Relaxed structures: TmCo2Si2

In TmCo2Si2, every Co atom was replaced by Mn or Ni. Each began in the structure of TmCo2Si2, and the atoms and the lattice relaxed within its symmetry.

TmCo2Si2 (I4/mmm), spin-polarized, relaxed in PBE (VASP):
{"group": "I4/mmm", "cell": {"a": 3.861, "c": 9.789}, "sites": [["Co", "4d", 0, 0.5, 0.25], ["Si", "4e", 0, 0, 0.3715], ["Tm", "2a", 0, 0, 0]]}

TmNi2Si2 (I4/mmm), spin-polarized, relaxed in PBE (VASP):
{"group": "I4/mmm", "cell": {"a": 3.952, "c": 9.604}, "sites": [["Ni", "4d", 0, 0.5, 0.25], ["Si", "4e", 0, 0, 0.3733], ["Tm", "2a", 0, 0, 0]]}
